Relaxed structures: NaLaHfTiO6

In NaLaHfTiO6, every La atom was replaced by Sc or Bi. Each began in the structure of NaLaHfTiO6, and the atoms and the lattice relaxed within its symmetry.

NaLaHfTiO6 (F-43m), unstable to distortion according to a learned potential, relaxed in PBEsol (GPAW):
{"group": "F-43m", "cell": {"a": 7.947}, "sites": [["Hf", "4a", 0, 0, 0], ["La", "4c", 0.25, 0.25, 0.25], ["Na", "4d", 0.25, 0.25, 0.75], ["O", "24f", 0, 0, 0.2568], ["Ti", "4b", 0, 0, 0.5]]}

NaScHfTiO6 (F-43m), unstable to distortion according to a learned potential, relaxed in PBEsol (GPAW):
{"group": "F-43m", "cell": {"a": 7.861}, "sites": [["Hf", "4a", 0, 0, 0], ["Na", "4d", 0.25, 0.25, 0.75], ["O", "24f", 0, 0, 0.2571], ["Sc", "4c", 0.25, 0.25, 0.25], ["Ti", "4b", 0, 0, 0.5]]}

NaBiHfTiO6 (F-43m), unstable to distortion according to a learned potential, relaxed in PBEsol (GPAW):
{"group": "F-43m", "cell": {"a": 7.941}, "sites": [["Bi", "4c", 0.25, 0.25, 0.25], ["Hf", "4a", 0, 0, 0], ["Na", "4d", 0.25, 0.25, 0.75], ["O", "24f", 0, 0, 0.257], ["Ti", "4b", 0, 0, 0.5]]}
